Computed properties of CaNbOsGa (F-43m)

This crystal was built from MgNbOsGa (F-43m) by replacing Mg by Ca.

Method
HSE06: hybrid DFT (VASP), gave the structure
r2SCAN: meta-GGA DFT (VASP), relaxed for itself
PET-MAD-S 1.6+D3(BJ): machine-learned potential, relaxed for itself

Computing times, on virtual CPUs of a shared Intel Xeon server
Method | k-points | One run
HSE06 (VASP) | 4×4×4 | 7.4 min on 2 CPUs
r2SCAN (VASP) | 8×8×8 | 52 s on 1 CPU
MN15-L (VASP) | 8×8×8 | 8.4 min on 1 CPU
LAK (VASP) | 8×8×8 | 83 s on 1 CPU
CAM-B3LYP (VASP) | 4×4×4 | 2.1 min on 12 CPUs
PET-MAD-S 1.6+D3(BJ) | n/a | under 1 s on 1 CPU
One run is the wall time to compute the 4-atom cell from scratch, at fixed geometry with those k-points, plus any analysis of its bands, orbitals and charges, which differs between methods. Semilocal runs correct the energies, forces and stresses of HSE06 (VASP) and CAM-B3LYP (VASP) for a coarse k-mesh, and a single run's time leaves them out.

Spin-orbit coupling is left out of the properties listed below, though the crystal holds Os. The HSE06 k-mesh is coarse, which can put its gap about 0.05 eV off.

Structure
The crystal is cubic (F-43m). Its primitive cell in fractional coordinates:
a, b, c = 4.566, 4.566, 4.566 Å; α, β, γ = 60°, 60°, 60°
Ca 0 0 0
Ga 0.25 0.25 0.25
Nb 0.75 0.75 0.75
Os 0.5 0.5 0.5

Properties
Property | HSE06 | r2SCAN | PET-MAD-S 1.6+D3(BJ)
Band gap (eV) | 1.37 | 0.93 | n/a
Formation energy (eV/atom) | −0.085 | −0.101 | −0.058
Volume per atom (Å³) | 16.83 | 16.94 | 16.54
Bulk modulus (GPa) | n/a | n/a | 162
Harmonic-mean electron mass (m_e) | n/a | 0.187 | n/a
Shear modulus (GPa) | n/a | n/a | 48

In HSE06 the gap is indirect; the conduction edge is mainly Nb d. CAM-B3LYP typically makes a semiconductor's gap 2.5 eV too wide. The hybrid CAM-B3LYP in the program VASP disagrees on the band gap, giving 3.69 eV.

Stability
At 0 K, HSE06 finds no imaginary vibration at the zone centre.